Relaxed structures: CrPd3Au

In CrPd3Au, the spins of the Cr atoms were started parallel, alternating in sign from one plane of Cr to the next, or absent. Indices refer to the conventional cell of the ordered crystal (C2/c). The atoms, the lattice and the sizes of the moments relaxed in each state.

CrPd3Au (C2/c), spins alternating (001) planes, relaxed in PBEsol (VASP):
{"group": "C2/c", "cell": {"a": 4.765, "b": 13.769, "c": 4.764, "beta": 109.05}, "sites": [["Au", "4e", 0, 0.3492, 0.75], ["Cr", "4e", 0, 0.147, 0.75], ["Pd", "4e", 0, 0.0491, 0.25], ["Pd", "4e", 0, 0.2493, 0.25], ["Pd", "4e", 0, 0.4481, 0.25]]}

CrPd3Au (C2/c), no spin, relaxed in PBEsol (VASP):
{"group": "C2/c", "cell": {"a": 4.735, "b": 13.587, "c": 4.736, "beta": 109.97}, "sites": [["Au", "4e", 0, 0.3474, 0.25], ["Cr", "4e", 0, 0.1444, 0.25], ["Pd", "4e", 0, 0.048, 0.75], ["Pd", "4e", 0, 0.2479, 0.75], ["Pd", "4e", 0, 0.4459, 0.75]]}
